Relaxed structures: AlP

In AlP, a fraction x of the P atoms was replaced by As. Every composition used one cell of 8 atoms with 4 of these sites, and the atoms and the lattice relaxed.

Al4AsP3 (P-43m), relaxed in r2SCAN (GPAW):
{"group": "P-43m", "cell": {"a": 5.53}, "sites": [["Al", "4e", 0.246, 0.246, 0.754], ["As", "1b", 0.5, 0.5, 0.5], ["P", "3d", 0, 0, 0.5]]}

Al2AsP (P-4m2), relaxed in r2SCAN (GPAW):
{"group": "P-4m2", "cell": {"a": 3.946, "c": 5.582}, "sites": [["Al", "2g", 0, 0.5, 0.2582], ["As", "1b", 0.5, 0.5, 0], ["P", "1d", 0, 0, 0.5]]}

Al4As3P (P-43m), relaxed in r2SCAN (GPAW):
{"group": "P-43m", "cell": {"a": 5.632}, "sites": [["Al", "4e", 0.2458, 0.2458, 0.2458], ["As", "3c", 0, 0.5, 0.5], ["P", "1a", 0, 0, 0]]}
